Computed properties of FeMoCoPt (P4/mmm)

FeMoCoPt was modelled from Fe2CoNi (I4/mmm; itself made from Fe3Ni by substitution) by replacing Ni by Pt, then making a 2 + 2 superlattice of Fe and Mo (001) planes.

PBEsol: plane-wave DFT (VASP), gave the structure
PET-OMat-S: machine-learned potential, relaxed for itself

Computing times, on virtual CPUs of a shared AMD EPYC server
Method | k-points | One run
PBEsol (VASP) | 8×8×2 | not given
PET-OMat-S | n/a | under 1 s on 1 CPU
PBEsol+DMFT (w2dynamics) | 10×10×2 | 28 min on 16 CPUs
One run is the wall time to compute the 16-atom cell from scratch, at fixed geometry with those k-points, plus any analysis of its bands, orbitals and charges, which differs between methods. DMFT's k-points and times are for primitive cells, which can have fewer atoms, and one run covers its bands and all the iterations of its loop.

The density of states is a broadened average over interpolated bands, and can be 20% or more from the value at the Fermi level itself. The spins were started parallel, and another order may lie lower.

The crystal is tetragonal, P4/mmm (No. 123), with a = 3.724 Å, c = 14.933 Å. Its sites are Mo 4i (0, 1/2, 0.3677); Fe 4i (0, 1/2, 0.1185); Co 2h (1/2, 1/2, 0.2407), 1a (0, 0, 0), 1b (0, 0, 1/2); Pt 2g (0, 0, 0.2368), 1c (1/2, 1/2, 0), 1d (1/2, 1/2, 1/2).

At 0 K, PET-OMat-S finds no imaginary vibration in a supercell of 64 atoms.

Formation energy (eV/atom): PBEsol gives −0.117, PET-OMat-S gives −0.115
Spin moment per atom (μB): PBEsol gives 0.86
Volume per atom (Å³): PBEsol gives 12.94, PET-OMat-S gives 13.46
Bulk modulus (GPa): PET-OMat-S gives 196
Density of states within 0.4 eV of E_F (states/eV per atom): PBEsol gives 0.94

It has no band gap in PBEsol, and the states at the Fermi level are mainly Co d, Fe d and Mo d. The force field EAM has no result, as it relaxes the crystal to another structure. Dynamical mean-field theory (PBEsol+DMFT in w2dynamics; U = 7.3 eV and J = 0.88 eV on Co d; U = 6.6 eV and J = 0.82 eV on Fe d; U = 3.2 eV and J = 0.53 eV on Mo d) describes the paramagnet at 600 K. Such results depend on U and J. The paramagnet is a bad metal, in which d electrons of Fe scatter too strongly to form quasiparticles, so it has no mass enhancement. It has unscreened d moments of up to 2.3 μB.